Computed properties of TiNb5N6 (P-62m)

This crystal was built from TaNb5N6 (P-62m; itself made from NbN by substitution) by replacing Ta by Ti.

Structure relaxed by r2SCAN in a DFT program. Relaxed separately: the hybrid HSE06 and PBEsol.

Computing times, on virtual CPUs of a shared AMD EPYC server
Method | k-points | One run
r2SCAN | 7×7×6 | 47 s on 1 CPU
PBEsol | 7×7×6 | 32 s on 1 CPU
r2SCAN+D3(BJ) | 7×7×6 | 23 s on 1 CPU
HSE06 | 7×7×6 | 49 s on 6 CPUs
HSEsol | 7×7×6 | 55 s on 6 CPUs
One run is the wall time to compute the 12-atom cell from scratch, at fixed geometry with those k-points, plus any analysis of its bands, orbitals and charges, which differs between methods.

The resistivity is only the part that phonons cause in a perfect, ordered crystal, by the Boltzmann equation with harmonic phonons and no thermal expansion. In tests, half of 74 compounds measured 1.1 to 2 times r2SCAN's value, or 1.2 to 2.1 times PBEsol's, in part from their defects. A quarter measured more, carbides often several times as much, and a few about a third less than was computed. The mean over directions is the inverse of the mean conductivity, and is near a polycrystal's value. HSE06 tends to make a metal's bands too wide and its moments too large, so a GGA is often nearer to measurement.

The crystal is hexagonal (P-62m). Its primitive cell in POSCAR format:
TiNb5N6
1.0
5.1346 0 0
-2.5673 4.4467 0
0 0 5.4991
N Nb Ti
6 5 1
Direct
0 0.6691 0.7493
0 0.6691 0.2507
0.6691 0 0.7493
0.6691 0 0.2507
0.3309 0.3309 0.7493
0.3309 0.3309 0.2507
0.3336 0 0
0 0.3336 0
0.6667 0.3333 0.5
0.6664 0.6664 0
0.3333 0.6667 0.5
0 0 0.5

Property | Method and value
Formation energy (eV/atom) | r2SCAN gives −1.400, HSE06 gives −1.341, PBEsol gives −1.409
Volume per atom (Å³) | r2SCAN gives 10.46, HSE06 gives 10.26, PBEsol gives 10.25
Resistivity from phonons at 300 K (mean over directions), in μΩ cm | r2SCAN gives 35.1, PBEsol gives 24.5
Bulk modulus (GPa) | PBEsol gives 333

It has no band gap in r2SCAN, and the states at the Fermi level are mainly Nb d and Ti d. It has none in HSE06 or HSEsol either.

At 0 K, r2SCAN finds no imaginary vibration in a supercell of 96 atoms.